NbV5C4 (P4/m)

This crystal was derived from Nb3B2 (P4/mbm) by replacing B by C, then replacing 83.3% of the Nb by V in an ordered pattern.

Method
Our DFT code relaxed the cell in r2SCAN, with our DFT code's soft PAW datasets, plane waves to 500 eV, Gaussian smearing of 0.1 eV. A copy was also relaxed with the hybrid HSE06 (our DFT code) and PBEsol (our DFT code).

Computing times, on virtual CPUs of a shared AMD EPYC server
Method | k-points | One run
r2SCAN (our DFT code) | 5×5×9 | 21 s on 1 CPU
r2SCAN (VASP) | 5×5×9 | not given
PBEsol (our DFT code) | 5×5×9 | 16 s on 1 CPU
r2SCAN-L (VASP) | 5×5×9 | not given
LAK (VASP) | 5×5×9 | not given
HSE06 (our DFT code) | 5×5×9 | 66 s on 2 CPUs
RPA@r2SCAN (VASP) | n/a | not given
One run is the wall time to compute the 10-atom cell from scratch, at fixed geometry with those k-points, plus any analysis of its bands, orbitals and charges, which differs between methods. The RPA's time for a cell covers about twenty starts of its program, on the primitive cell and several k-meshes, which count as one run.

The formation energy's elemental references include diamond-cubic C. HSE06 tends to make a metal's bands too wide and its moments too large, so a GGA is often nearer to measurement. The density of states is a broadened average over interpolated bands, and can be 20% or more from the value at the Fermi level itself.

Structure
{"space_group": "P4/m (No. 83)", "abc_angstrom": [5.772, 5.772, 2.941], "angles": [90, 90, 90], "sites": [["C", "4j", 0.1567, 0.3578, 0], ["Nb", "1a", 0, 0, 0], ["V", "1c", 0.5, 0.5, 0], ["V", "4k", 0.3548, 0.1569, 0.5]]}

Stability
At 0 K, PBEsol finds no imaginary vibration at the zone centre. Its r2SCAN energy of mixing from Nb3C2 and V3C2 in the P4/mbm structure is +101 meV/atom. The RPA's numerical error is about 5 meV per atom in a crystal with a clear gap and 15 in one without, or at times three times that, so it doesn't resolve smaller differences. In RPA@r2SCAN (VASP), at the r2SCAN geometry, this crystal's formation energy from the elements is −0.282 eV/atom, and its energy of mixing from Nb3C2 and V3C2 in the P4/mbm structure is 93.7 meV/atom.

Properties
Property | r2SCAN | HSE06 | PBEsol
Formation energy (eV/atom) | −0.346 | −0.372 | −0.337
Volume per atom (Å³) | 9.80 | 9.59 | 9.59
Bulk modulus (GPa) | 288 | 310 | 296
Density of states within 0.4 eV of E_F (states/eV per atom) | 0.51 | 0.35 | 0.54
Shear modulus (GPa) | 153 | 175 | 163
Debye temperature from elasticity (K) | 740 | 788 | 761

It has no band gap in r2SCAN, and the states at the Fermi level are mainly V d. It has none in HSE06 either. The machine-learned potential PET-MAD-S 1.6 disagrees on the shear modulus, giving 99 GPa.